Relaxed structures: MnRh2Ti

One point defect at a time was put into MnRh2Ti: Rh vacancy; Mn-on-Rh antisite. The perfect cell has 32 atoms. Its lattice was held, and the atoms relaxed.

A neutral Rh vacancy in MnRh2Ti (Fm-3m), 32-atom cell, spin-polarized, relaxed in PBEsol:
{"group": "F-43m", "cell": {"a": 12.124}, "sites": [["Mn", "16e", 0.1202, 0.1202, 0.8798], ["Mn", "16e", 0.1256, 0.1256, 0.3744], ["Rh", "4b", 0, 0, 0.5], ["Rh", "4c", 0.25, 0.25, 0.25], ["Rh", "4d", 0.25, 0.25, 0.75], ["Rh", "24f", 0, 0, 0.2518], ["Rh", "24g", 0.0008, 0.25, 0.75], ["Ti", "16e", 0.121, 0.121, 0.121], ["Ti", "16e", 0.1258, 0.1258, 0.6258]]}

A neutral Mn-on-Rh antisite in MnRh2Ti (Fm-3m), 32-atom cell, spin-polarized, relaxed in PBEsol:
{"group": "F-43m", "cell": {"a": 12.124}, "sites": [["Mn", "4a", 0, 0, 0], ["Mn", "16e", 0.1226, 0.1226, 0.8774], ["Mn", "16e", 0.1257, 0.1257, 0.3743], ["Rh", "4b", 0, 0, 0.5], ["Rh", "4c", 0.25, 0.25, 0.25], ["Rh", "4d", 0.25, 0.25, 0.75], ["Rh", "24f", 0, 0, 0.2503], ["Rh", "24g", 0.0009, 0.25, 0.75], ["Ti", "16e", 0.1221, 0.1221, 0.1221], ["Ti", "16e", 0.1254, 0.1254, 0.6254]]}
